Relaxed structures: BaCaAgBi

In BaCaAgBi, every Ca atom was replaced by Mg or Sr. Each began in the structure of BaCaAgBi, and the atoms and the lattice relaxed within its symmetry.

BaCaAgBi (F-43m), relaxed in PBEsol (VASP):
{"group": "F-43m", "cell": {"a": 7.927}, "sites": [["Ag", "4c", 0.25, 0.25, 0.25], ["Ba", "4a", 0, 0, 0], ["Bi", "4d", 0.25, 0.25, 0.75], ["Ca", "4b", 0, 0, 0.5]]}

BaCaAgBi (F-43m), relaxed in WC (GPAW):
{"group": "F-43m", "cell": {"a": 7.948}, "sites": [["Ag", "4c", 0.25, 0.25, 0.25], ["Ba", "4a", 0, 0, 0], ["Bi", "4d", 0.25, 0.25, 0.75], ["Ca", "4b", 0, 0, 0.5]]}

BaCaAgBi (F-43m), relaxed in TM (VASP):
{"group": "F-43m", "cell": {"a": 7.958}, "sites": [["Ag", "4c", 0.25, 0.25, 0.25], ["Ba", "4a", 0, 0, 0], ["Bi", "4d", 0.25, 0.25, 0.75], ["Ca", "4b", 0, 0, 0.5]]}

BaMgAgBi (F-43m), unstable to distortion according to a learned potential, relaxed in PBEsol (VASP):
{"group": "F-43m", "cell": {"a": 7.694}, "sites": [["Ag", "4c", 0.25, 0.25, 0.25], ["Ba", "4a", 0, 0, 0], ["Bi", "4d", 0.25, 0.25, 0.75], ["Mg", "4b", 0, 0, 0.5]]}

BaMgAgBi (F-43m), unstable to distortion according to a learned potential, relaxed in WC (GPAW):
{"group": "F-43m", "cell": {"a": 7.721}, "sites": [["Ag", "4c", 0.25, 0.25, 0.25], ["Ba", "4a", 0, 0, 0], ["Bi", "4d", 0.25, 0.25, 0.75], ["Mg", "4b", 0, 0, 0.5]]}

BaMgAgBi (F-43m), unstable to distortion according to a learned potential, relaxed in TM (VASP):
{"group": "F-43m", "cell": {"a": 7.711}, "sites": [["Ag", "4c", 0.25, 0.25, 0.25], ["Ba", "4a", 0, 0, 0], ["Bi", "4d", 0.25, 0.25, 0.75], ["Mg", "4b", 0, 0, 0.5]]}

BaSrAgBi (F-43m), relaxed in WC (GPAW):
{"group": "F-43m", "cell": {"a": 8.113}, "sites": [["Ag", "4c", 0.25, 0.25, 0.25], ["Ba", "4a", 0, 0, 0], ["Bi", "4d", 0.25, 0.25, 0.75], ["Sr", "4b", 0, 0, 0.5]]}

BaSrAgBi (F-43m), relaxed in TM (VASP):
{"group": "F-43m", "cell": {"a": 8.134}, "sites": [["Ag", "4c", 0.25, 0.25, 0.25], ["Ba", "4a", 0, 0, 0], ["Bi", "4d", 0.25, 0.25, 0.75], ["Sr", "4b", 0, 0, 0.5]]}

BaSrAgBi (F-43m), held on the lattice of BaCaAgBi, relaxed in r2SCAN (VASP):
{"group": "F-43m", "cell": {"a": 8.058}, "sites": [["Ag", "4c", 0.25, 0.25, 0.25], ["Ba", "4a", 0, 0, 0], ["Bi", "4d", 0.25, 0.25, 0.75], ["Sr", "4b", 0, 0, 0.5]]}

BaSrAgBi (F-43m), held on the lattice of BaCaAgBi, relaxed in PBEsol (VASP):
{"group": "F-43m", "cell": {"a": 7.93}, "sites": [["Ag", "4c", 0.25, 0.25, 0.25], ["Ba", "4a", 0, 0, 0], ["Bi", "4d", 0.25, 0.25, 0.75], ["Sr", "4b", 0, 0, 0.5]]}

BaSrAgBi (F-43m), held on the lattice of BaCaAgBi, relaxed in WC (GPAW):
{"group": "F-43m", "cell": {"a": 7.951}, "sites": [["Ag", "4c", 0.25, 0.25, 0.25], ["Ba", "4a", 0, 0, 0], ["Bi", "4d", 0.25, 0.25, 0.75], ["Sr", "4b", 0, 0, 0.5]]}

BaSrAgBi (F-43m), held on the lattice of BaCaAgBi, relaxed in TM (VASP):
{"group": "F-43m", "cell": {"a": 7.963}, "sites": [["Ag", "4c", 0.25, 0.25, 0.25], ["Ba", "4a", 0, 0, 0], ["Bi", "4d", 0.25, 0.25, 0.75], ["Sr", "4b", 0, 0, 0.5]]}
